Relaxed structures: MgCd3S4

In MgCd3S4, one Mg atom in 4 was replaced by Be, Cu or In. All runs used one cell of 32 atoms, in which the atoms and the lattice relaxed.

Be substituting for Mg in MgCd3S4 (P3m1), 1 in 4, relaxed in r2SCAN (VASP):
{"group": "P3m1", "cell": {"a": 8.185, "c": 13.348}, "sites": [["Be", "1a", 0, 0, 0.0027], ["Cd", "1a", 0, 0, 0.4985], ["Cd", "1c", "2/3", "1/3", 0.25], ["Cd", "1c", "2/3", "1/3", 0.7512], ["Cd", "3d", 0.0041, 0.5021, 0.5019], ["Cd", "3d", 0.1631, 0.3262, 0.7628], ["Cd", "3d", 0.1643, 0.3286, 0.2404], ["Mg", "3d", 0.5016, 0.0033, 0.9977], ["S", "1a", 0, 0, 0.1625], ["S", "1a", 0, 0, 0.6877], ["S", "1c", "2/3", "1/3", 0.4399], ["S", "1c", "2/3", "1/3", 0.9423], ["S", "3d", 0.006, 0.503, 0.6932], ["S", "3d", 0.1523, 0.3046, 0.9533], ["S", "3d", 0.1664, 0.3328, 0.4314], ["S", "3d", 0.5011, 0.0022, 0.1797]]}

Be substituting for Mg in MgCd3S4 (P3m1), 1 in 4, relaxed in PBEsol (GPAW):
{"group": "P3m1", "cell": {"a": 8.113, "c": 13.189}, "sites": [["Be", "1a", 0, 0, 0.0016], ["Cd", "1a", 0, 0, 0.4985], ["Cd", "1c", "2/3", "1/3", 0.2504], ["Cd", "1c", "2/3", "1/3", 0.7498], ["Cd", "3d", 0.0042, 0.5021, 0.5017], ["Cd", "3d", 0.1631, 0.3262, 0.7621], ["Cd", "3d", 0.1641, 0.3281, 0.241], ["Mg", "3d", 0.5013, 0.0025, 0.997], ["S", "1a", 0, 0, 0.1636], ["S", "1a", 0, 0, 0.6878], ["S", "1c", "2/3", "1/3", 0.4406], ["S", "1c", "2/3", "1/3", 0.9406], ["S", "3d", 0.0063, 0.5031, 0.6931], ["S", "3d", 0.1513, 0.3026, 0.9527], ["S", "3d", 0.1663, 0.3327, 0.4321], ["S", "3d", 0.501, 0.002, 0.1814]]}

Cu substituting for Mg in MgCd3S4 (P3m1), 1 in 4, spin-polarized, relaxed in r2SCAN (VASP):
{"group": "P3m1", "cell": {"a": 8.242, "c": 13.309}, "sites": [["Cd", "1a", 0, 0, 0.5004], ["Cd", "1c", "2/3", "1/3", 0.2483], ["Cd", "1c", "2/3", "1/3", 0.7535], ["Cd", "3d", 0.0028, 0.5014, 0.5007], ["Cd", "3d", 0.165, 0.3299, 0.7608], ["Cd", "3d", 0.1663, 0.3327, 0.2412], ["Cu", "1a", 0, 0, 0.9989], ["Mg", "3d", 0.5004, 0.0008, 0.9967], ["S", "1a", 0, 0, 0.1695], ["S", "1a", 0, 0, 0.6905], ["S", "1c", "2/3", "1/3", 0.4391], ["S", "1c", "2/3", "1/3", 0.9446], ["S", "3d", 0.0035, 0.5017, 0.6924], ["S", "3d", 0.1615, 0.3231, 0.9518], ["S", "3d", 0.1661, 0.3321, 0.433], ["S", "3d", 0.5011, 0.0023, 0.1806]]}

Cu substituting for Mg in MgCd3S4 (P3m1), 1 in 4, spin-polarized, relaxed in PBEsol (GPAW):
{"group": "P3m1", "cell": {"a": 8.141, "c": 13.233}, "sites": [["Cd", "1a", 0, 0, 0.5008], ["Cd", "1c", "2/3", "1/3", 0.2474], ["Cd", "1c", "2/3", "1/3", 0.7531], ["Cd", "3d", 0.0017, 0.5009, 0.5011], ["Cd", "3d", 0.1648, 0.3296, 0.2437], ["Cd", "3d", 0.1651, 0.3302, 0.76], ["Cu", "1a", 0, 0, 0.999], ["Mg", "3d", 0.0004, 0.5002, 0.9965], ["S", "1a", 0, 0, 0.1717], ["S", "1a", 0, 0, 0.6897], ["S", "1c", "2/3", "1/3", 0.4378], ["S", "1c", "2/3", "1/3", 0.9429], ["S", "3d", 0.0032, 0.5016, 0.6914], ["S", "3d", 0.1593, 0.3185, 0.9491], ["S", "3d", 0.1663, 0.3325, 0.4343], ["S", "3d", 0.5002, 0.0005, 0.1819]]}

In substituting for Mg in MgCd3S4 (P3m1), 1 in 4, relaxed in r2SCAN (VASP):
{"group": "P3m1", "cell": {"a": 8.317, "c": 13.477}, "sites": [["Cd", "1a", 0, 0, 0.501], ["Cd", "1c", "2/3", "1/3", 0.2465], ["Cd", "1c", "2/3", "1/3", 0.7559], ["Cd", "3d", 0.1679, 0.3358, 0.7509], ["Cd", "3d", 0.1689, 0.3378, 0.2488], ["Cd", "3d", 0.5006, 0.0012, 0.4999], ["In", "1a", 0, 0, 0.9964], ["Mg", "3d", 0.501, 0.002, 0], ["S", "1a", 0, 0, 0.1876], ["S", "1a", 0, 0, 0.6921], ["S", "1c", "2/3", "1/3", 0.4355], ["S", "1c", "2/3", "1/3", 0.947], ["S", "3d", 0.1667, 0.3335, 0.4377], ["S", "3d", 0.1741, 0.3481, 0.9427], ["S", "3d", 0.5001, 0.0002, 0.1814], ["S", "3d", 0.5012, 0.0023, 0.69]]}

In substituting for Mg in MgCd3S4 (P3m1), 1 in 4, relaxed in PBEsol (GPAW):
{"group": "P3m1", "cell": {"a": 8.234, "c": 13.35}, "sites": [["Cd", "1a", 0, 0, 0.5003], ["Cd", "1c", "2/3", "1/3", 0.2478], ["Cd", "1c", "2/3", "1/3", 0.7546], ["Cd", "3d", 0.1675, 0.3351, 0.7497], ["Cd", "3d", 0.169, 0.338, 0.2496], ["Cd", "3d", 0.5006, 0.0011, 0.5], ["In", "1a", 0, 0, 0.9979], ["Mg", "3d", 0.5011, 0.0023, 0], ["S", "1a", 0, 0, 0.1891], ["S", "1a", 0, 0, 0.6907], ["S", "1c", "2/3", "1/3", 0.4363], ["S", "1c", "2/3", "1/3", 0.9451], ["S", "3d", 0.1668, 0.3337, 0.4381], ["S", "3d", 0.1724, 0.3449, 0.9412], ["S", "3d", 0.5001, 0.0003, 0.1832], ["S", "3d", 0.501, 0.002, 0.6896]]}
